Relaxed structures from a DFT study of interstitial Mg in GeO2 (P3121)

They can include metastable forms and reference structures, such as a clean host or a free molecule. Learned potentials proposed many of the starting structures, and made any amorphous part.

A periodic cell (24 Ge, 1 Mg and 48 O atoms), relaxed in DD-RSH-CAM:
73
Lattice="-4.9875 -8.6387 0 -9.9751 0 0 0 0 -11.3487" pbc="T T T"
O -8.983 -4.77 -10.78
O -1.807 -0.678 -10.787
O -6.499 -0.48 -10.847
Ge -4.954 -6.972 -10.682
O -4.474 -5.095 -10.51
Mg -12.525 -5.369 -10.449
O -11.296 -3.352 -10.223
O -8.65 -7.37 -10.127
O -13.17 -7.196 -10.082
O -6.299 -3.009 -9.985
Ge -12.423 -8.614 -9.512
Ge -10.011 -4.294 -9.521
Ge -2.711 -0.001 -9.494
Ge -5.375 -4.272 -9.305
O -11.077 -5.575 -8.98
O -8.577 -1.135 -8.956
O -3.772 -1.208 -8.886
O -6.471 -5.359 -8.563
O -9.243 -3.667 -8.153
O -11.457 -8.207 -8.144
O -6.774 -8.167 -8.12
O -4.196 -3.791 -8.144
Ge -10.985 -6.662 -7.6
Ge -3.633 -2.283 -7.557
Ge -8.565 -2.189 -7.599
Ge -6.162 -6.687 -7.513
O -4.489 -6.882 -7.149
O -9.37 -6.728 -7.07
O -1.997 -2.512 -7.095
O -6.982 -2.476 -7.019
O -11.971 -6.056 -6.346
O -9.498 -1.59 -6.291
O -4.491 -1.721 -6.183
O -6.9 -6.234 -6.034
Ge -13.576 -6.305 -5.784
Ge -1.119 -1.91 -5.741
Ge -8.555 -6.267 -5.618
Ge -6.101 -1.941 -5.634
O -4.211 -4.792 -5.262
O -1.812 -0.463 -5.16
O -9.073 -4.711 -5.14
O -6.678 -0.448 -5.038
O -13.68 -7.362 -4.438
O -8.805 -7.404 -4.363
O -6.204 -3.106 -4.381
O -11.135 -3.021 -4.439
Ge -5.172 -4.389 -3.896
Ge -10.136 -4.283 -3.852
Ge -2.788 -0.022 -3.813
Ge -12.669 -8.563 -3.736
O -11.077 -5.637 -3.434
O -6.114 -5.701 -3.346
O -3.801 -1.293 -3.258
O -8.69 -1.209 -3.192
O -4.173 -3.941 -2.58
O -6.769 -8.219 -2.501
O -9.212 -3.817 -2.481
O -11.79 -8.017 -2.383
Ge -6.061 -6.741 -1.982
Ge -3.616 -2.442 -1.998
Ge -11.091 -6.502 -1.924
Ge -8.603 -2.33 -1.895
O -1.972 -2.578 -1.534
O -9.469 -6.923 -1.446
O -6.986 -2.559 -1.376
O -4.614 -7.029 -1.13
O -7.013 -6.014 -0.725
O -11.687 -5.559 -0.7
O -4.424 -2.021 -0.539
O -9.507 -1.845 -0.503
Ge -8.586 -6.298 -0.131
Ge -11.152 -2.112 -0.101
Ge -6.058 -2.036 -0.035

A periodic cell (24 Ge, 1 Mg and 48 O atoms, charge +1, net moment 1 μB), relaxed in DD-RSH-CAM:
73
Lattice="-4.9875 -8.6387 0 -9.9751 0 0 0 0 -11.3487" pbc="T T T"
Ge -13.631 -6.423 -11.298
Ge -6.204 -1.95 -11.289
Ge -1.161 -1.944 -11.33
O -4.146 -4.865 -10.78
O -9.05 -4.709 -10.761
O -1.741 -0.442 -10.729
O -6.825 -0.491 -10.595
Mg -10.798 -7.474 -10.238
O -8.765 -7.374 -10.11
O -11.2 -3.108 -10.059
O -13.822 -7.502 -9.994
O -6.19 -3.116 -10.045
Ge -5.166 -4.36 -9.486
Ge -10.109 -4.276 -9.463
Ge -7.718 -8.623 -9.418
O -10.989 -5.731 -9.072
O -8.814 -1.768 -9.101
Ge -7.996 -0.167 -9.139
O -6.215 -5.601 -8.928
O -3.775 -1.233 -8.905
O -11.379 -8.059 -8.418
O -6.814 -8.098 -8.072
O -4.211 -3.857 -8.15
O -9.35 -4.035 -7.943
Ge -3.668 -2.337 -7.577
Ge -11.036 -6.629 -7.537
Ge -6.153 -6.605 -7.533
Ge -8.694 -2.493 -7.528
O -4.546 -6.84 -6.995
O -7.065 -2.635 -7.01
O -2.054 -2.528 -7.039
O -9.468 -6.854 -6.916
O -12.025 -5.982 -6.316
O -7.006 -5.957 -6.189
O -9.545 -1.749 -6.23
O -4.569 -1.746 -6.247
Ge -3.637 -6.211 -5.684
Ge -6.173 -1.974 -5.697
Ge -1.184 -1.938 -5.679
Ge -8.592 -6.205 -5.589
O -6.774 -0.441 -5.209
O -4.196 -4.698 -5.107
O -1.787 -0.429 -5.13
O -9.253 -4.723 -5.043
O -13.634 -7.277 -4.339
O -11.261 -2.998 -4.325
O -6.237 -3.002 -4.323
O -8.664 -7.268 -4.241
Ge -12.667 -8.598 -3.832
Ge -7.703 -8.607 -3.761
Ge -5.201 -4.254 -3.78
Ge -10.244 -4.235 -3.732
O -6.164 -5.587 -3.278
O -8.696 -1.205 -3.245
O -3.756 -1.201 -3.192
O -11.258 -5.483 -3.102
O -11.617 -8.16 -2.53
O -6.685 -8.173 -2.438
O -9.277 -3.775 -2.393
O -4.309 -3.775 -2.394
Ge -6.016 -6.675 -1.967
Ge -11.085 -6.671 -1.899
Ge -8.655 -2.259 -1.89
Ge -3.714 -2.265 -1.842
O -4.401 -6.878 -1.427
O -7.069 -2.512 -1.306
O -2.113 -2.521 -1.285
O -9.516 -6.865 -1.213
O -6.863 -6.055 -0.581
O -9.567 -1.635 -0.579
O -4.616 -1.611 -0.522
O -11.911 -6.425 -0.359
Ge -8.454 -6.178 -0.039

A periodic cell (24 Ge and 48 O atoms), relaxed in DD-RSH-CAM:
72
Lattice="-4.9875 -8.6387 0 -9.9751 0 0 0 0 -11.3487" pbc="T T T"
Ge -8.617 -6.291 -11.337
Ge -6.117 -1.975 -11.341
O -9.196 -4.78 -10.77
O -4.268 -4.803 -10.803
O -6.712 -0.466 -10.788
O -1.748 -0.473 -10.794
O -13.675 -7.364 -10.008
O -8.713 -7.378 -10.009
O -11.206 -3.062 -10.028
O -6.216 -3.052 -10.004
Ge -10.195 -4.32 -9.452
Ge -5.221 -4.333 -9.453
Ge -7.69 -0.002 -9.454
Ge -2.72 -0.011 -9.454
O -11.19 -5.606 -8.91
O -6.227 -5.599 -8.894
O -8.692 -1.28 -8.908
O -3.72 -1.285 -8.9
O -11.716 -8.181 -8.108
O -6.731 -8.183 -8.119
O -4.229 -3.869 -8.129
O -9.256 -3.844 -8.096
Ge -11.111 -6.672 -7.564
Ge -6.127 -6.679 -7.561
Ge -3.635 -2.364 -7.567
Ge -8.627 -2.344 -7.56
O -9.506 -6.896 -7.009
O -4.516 -6.903 -7.022
O -7.028 -2.588 -7
O -2.028 -2.587 -7.014
O -12.002 -6.06 -6.228
O -7.01 -6.081 -6.212
O -4.526 -1.764 -6.226
O -9.519 -1.714 -6.233
Ge -8.622 -6.29 -5.667
Ge -3.633 -6.293 -5.68
Ge -6.131 -1.98 -5.668
Ge -1.146 -1.964 -5.678
O -9.217 -4.781 -5.113
O -4.251 -4.795 -5.126
O -6.718 -0.468 -5.114
O -1.77 -0.466 -5.127
O -13.689 -7.369 -4.343
O -8.715 -7.359 -4.324
O -6.213 -3.051 -4.327
O -11.192 -3.037 -4.34
Ge -12.683 -8.637 -3.781
Ge -10.192 -4.311 -3.78
Ge -5.209 -4.327 -3.779
Ge -2.728 -0.001 -3.779
O -11.2 -5.583 -3.229
O -6.209 -5.594 -3.21
O -8.693 -1.276 -3.226
O -3.733 -1.268 -3.216
O -6.729 -8.181 -2.45
O -4.217 -3.861 -2.455
O -11.717 -8.16 -2.442
O -9.226 -3.849 -2.436
Ge -11.116 -6.654 -1.891
Ge -6.123 -6.683 -1.883
Ge -3.626 -2.357 -1.89
Ge -8.613 -2.347 -1.885
O -2.013 -2.57 -1.353
O -9.514 -6.877 -1.333
O -4.517 -6.926 -1.337
O -7.004 -2.57 -1.339
O -12.01 -6.042 -0.559
O -7.008 -6.081 -0.539
O -4.505 -1.767 -0.535
O -9.497 -1.74 -0.542
Ge -13.609 -6.298 -0.003
Ge -11.108 -1.971 -0.002

A periodic cell (24 Ge, 1 Mg and 48 O atoms, charge +2), relaxed in r2SCAN:
73
Lattice="-4.9875 -8.6387 0 -9.9751 0 0 0 0 -11.3487" pbc="T T T"
Ge -3.715 -6.317 -11.322
Ge -11.082 -1.924 -11.345
O -4.22 -4.723 -10.817
O -9.041 -4.591 -10.817
O -6.77 -0.412 -10.792
O -1.721 -0.356 -10.829
Mg -10.685 -7.415 -10.386
O -13.952 -7.426 -9.964
O -8.731 -7.304 -9.992
O -11.256 -3.026 -9.961
O -6.315 -3.008 -9.952
Ge -10.13 -4.262 -9.456
Ge -5.264 -4.323 -9.434
Ge -7.954 -0.117 -9.43
Ge -2.706 -0.027 -9.414
O -10.999 -5.793 -9.107
O -6.327 -5.651 -8.975
O -3.833 -1.294 -8.961
O -8.895 -1.439 -8.853
O -11.608 -8.159 -8.39
O -4.243 -3.942 -8.052
O -6.742 -8.256 -8.007
O -9.261 -4.02 -7.952
Ge -3.627 -2.369 -7.554
Ge -11.089 -6.687 -7.525
Ge -6.149 -6.669 -7.531
Ge -8.625 -2.466 -7.416
O -4.471 -6.911 -7.064
O -6.917 -2.602 -7.062
O -1.94 -2.582 -7.096
O -9.457 -7.007 -6.989
O -6.988 -5.956 -6.157
O -11.979 -5.922 -6.247
O -4.43 -1.658 -6.155
O -9.442 -1.726 -6.054
Ge -3.659 -6.18 -5.677
Ge -6.096 -1.9 -5.656
Ge -1.176 -1.905 -5.651
Ge -8.637 -6.234 -5.613
O -6.778 -0.321 -5.256
O -9.324 -4.676 -5.17
O -4.23 -4.593 -5.189
O -1.792 -0.322 -5.193
O -13.741 -7.226 -4.261
O -8.804 -7.251 -4.176
O -11.366 -2.952 -4.242
O -6.307 -2.928 -4.24
Ge -12.732 -8.599 -3.819
Ge -7.776 -8.629 -3.776
Ge -5.245 -4.253 -3.78
Ge -10.281 -4.243 -3.752
O -6.254 -5.644 -3.377
O -8.805 -1.254 -3.276
O -3.829 -1.314 -3.278
O -11.335 -5.544 -3.181
O -11.654 -8.272 -2.442
O -6.756 -8.268 -2.37
O -9.241 -3.906 -2.366
O -4.278 -3.93 -2.334
Ge -6.022 -6.72 -2.015
Ge -11.112 -6.699 -1.906
Ge -3.617 -2.363 -1.877
Ge -8.608 -2.333 -1.899
O -4.358 -6.946 -1.479
O -6.937 -2.614 -1.424
O -1.948 -2.62 -1.378
O -9.573 -6.986 -1.051
O -6.779 -5.975 -0.578
O -9.401 -1.666 -0.457
O -4.447 -1.645 -0.473
O -11.928 -6.333 -0.322
Ge -8.396 -6.131 -0.005
Ge -6.107 -1.991 -0.019

A periodic cell (24 Ge, 1 Mg and 48 O atoms), relaxed in r2SCAN:
73
Lattice="-4.9875 -8.6387 0 -9.9751 0 0 0 0 -11.3487" pbc="T T T"
O -1.826 -0.568 -10.887
O -6.477 -0.393 -10.916
O -8.939 -4.645 -10.838
Ge -4.99 -6.978 -10.679
O -4.499 -5.034 -10.59
Mg -12.542 -5.33 -10.428
O -11.351 -3.294 -10.156
O -8.739 -7.299 -10.067
O -13.188 -7.159 -10.026
O -6.383 -2.934 -9.933
Ge -12.437 -8.636 -9.509
Ge -10 -4.278 -9.507
Ge -2.77 -0.001 -9.507
Ge -5.423 -4.262 -9.311
O -11.103 -5.601 -9.009
O -3.857 -1.273 -8.958
O -8.658 -1.187 -9.004
O -6.58 -5.406 -8.637
O -11.462 -8.305 -8.067
O -6.771 -8.27 -8.083
O -4.203 -3.888 -8.081
O -9.222 -3.771 -8.04
Ge -10.96 -6.696 -7.59
Ge -3.611 -2.317 -7.556
Ge -8.532 -2.22 -7.575
Ge -6.155 -6.716 -7.527
O -4.423 -6.912 -7.21
O -1.911 -2.549 -7.162
O -9.277 -6.775 -7.132
O -6.878 -2.518 -7.071
O -11.895 -6.002 -6.277
O -9.41 -1.543 -6.208
O -4.394 -1.665 -6.119
O -6.821 -6.171 -5.992
Ge -13.569 -6.264 -5.78
Ge -1.103 -1.875 -5.738
Ge -8.533 -6.223 -5.618
Ge -6.068 -1.893 -5.623
O -4.221 -4.687 -5.314
O -9.101 -4.616 -5.199
O -1.817 -0.359 -5.226
O -6.688 -0.336 -5.11
O -13.777 -7.294 -4.361
O -11.243 -2.97 -4.37
O -8.881 -7.35 -4.313
O -6.29 -3.047 -4.311
Ge -5.225 -4.387 -3.892
Ge -10.202 -4.289 -3.846
Ge -2.828 -0.02 -3.814
Ge -12.717 -8.561 -3.734
O -11.182 -5.691 -3.483
O -6.221 -5.745 -3.409
O -8.771 -1.27 -3.265
O -3.884 -1.347 -3.319
O -4.188 -4.054 -2.507
O -6.777 -8.323 -2.438
O -9.218 -3.928 -2.422
O -11.797 -8.123 -2.314
Ge -6.035 -6.781 -1.996
Ge -3.587 -2.488 -2.009
Ge -11.086 -6.545 -1.913
Ge -8.576 -2.376 -1.904
O -1.88 -2.63 -1.607
O -9.392 -6.984 -1.524
O -6.888 -2.611 -1.46
O -4.532 -7.087 -1.161
O -6.94 -5.969 -0.684
O -11.579 -5.535 -0.643
O -4.318 -2.005 -0.473
O -9.423 -1.803 -0.45
Ge -8.585 -6.257 -0.151
Ge -11.129 -2.078 -0.111
Ge -6.023 -2.012 -0.05
